Relaxed structures: NaVF3

In NaVF3, every V atom was replaced by Nb or Ta. Each began in the structure of NaVF3, and the atoms and the lattice relaxed within its symmetry.

NaVF3 (Imma), spin-polarized, relaxed in PBEsol (GPAW):
{"group": "Imma", "cell": {"a": 5.628, "b": 7.882, "c": 5.587}, "sites": [["F", "4e", 0, 0.25, 0.1215], ["F", "8g", 0.25, 0.07, 0.75], ["Na", "4e", 0, 0.25, 0.5261], ["V", "4a", 0, 0, 0]]}

NaVF3 (Imma), spin-polarized, relaxed in N12 (VASP):
{"group": "Imma", "cell": {"a": 5.637, "b": 7.808, "c": 5.515}, "sites": [["F", "4e", 0, 0.25, 0.1221], ["F", "8g", 0.25, 0.0673, 0.75], ["Na", "4e", 0, 0.25, 0.5282], ["V", "4a", 0, 0, 0]]}

NaVF3 (Imma), spin-polarized, relaxed in r2SCAN (GPAW):
{"group": "Imma", "cell": {"a": 5.689, "b": 7.928, "c": 5.616}, "sites": [["F", "4e", 0, 0.25, 0.1214], ["F", "8g", 0.25, 0.0682, 0.75], ["Na", "4e", 0, 0.25, 0.5281], ["V", "4a", 0, 0, 0]]}

NaNbF3 (Imma), relaxed in N12 (VASP) (doubtful: the cells may be in different spin or electronic states, so their differences needn't come from the stated change):
{"group": "Imma", "cell": {"a": 4.95, "b": 9.386, "c": 5.304}, "sites": [["F", "4e", 0, 0.25, 0.9139], ["F", "8g", 0.25, 0.1102, 0.25], ["Na", "4e", 0, 0.25, 0.5096], ["Nb", "4a", 0, 0, 0]]}

NaNbF3 (Imma), relaxed in r2SCAN (GPAW) (doubtful: the cells may be in different spin or electronic states, so their differences needn't come from the stated change):
{"group": "Imma", "cell": {"a": 4.961, "b": 9.664, "c": 5.232}, "sites": [["F", "4e", 0, 0.25, 0.9178], ["F", "8g", 0.25, 0.111, 0.25], ["Na", "4e", 0, 0.25, 0.5084], ["Nb", "4a", 0, 0, 0]]}

NaTaF3 (Imma), unstable to distortion according to a learned potential, relaxed in N12 (VASP) (doubtful: the cells may be in different spin or electronic states, so their differences needn't come from the stated change):
{"group": "Imma", "cell": {"a": 4.773, "b": 9.85, "c": 5.129}, "sites": [["F", "4e", 0, 0.25, 0.9219], ["F", "8g", 0.25, 0.1122, 0.25], ["Na", "4e", 0, 0.25, 0.5138], ["Ta", "4a", 0, 0, 0]]}

NaTaF3 (Imma), held on the lattice of NaVF3, relaxed in PBEsol (GPAW):
{"group": "Imma", "cell": {"a": 5.628, "b": 7.882, "c": 5.587}, "sites": [["F", "4e", 0, 0.25, 0.0544], ["F", "8g", 0.25, 0.0963, 0.75], ["Na", "4e", 0, 0.25, 0.4843], ["Ta", "4a", 0, 0, 0]]}

NaTaF3 (Imma), held on the lattice of NaVF3, relaxed in N12 (VASP):
{"group": "Imma", "cell": {"a": 5.637, "b": 7.808, "c": 5.515}, "sites": [["F", "4e", 0, 0.25, 0.0633], ["F", "8g", 0.25, 0.0973, 0.75], ["Na", "4e", 0, 0.25, 0.4901], ["Ta", "4a", 0, 0, 0]]}

NaTaF3 (Imma), held on the lattice of NaVF3, relaxed in r2SCAN (GPAW):
{"group": "Imma", "cell": {"a": 5.69, "b": 7.929, "c": 5.615}, "sites": [["F", "4e", 0, 0.25, 0.0467], ["F", "8g", 0.25, 0.0966, 0.75], ["Na", "4e", 0, 0.25, 0.4898], ["Ta", "4a", 0, 0, 0]]}
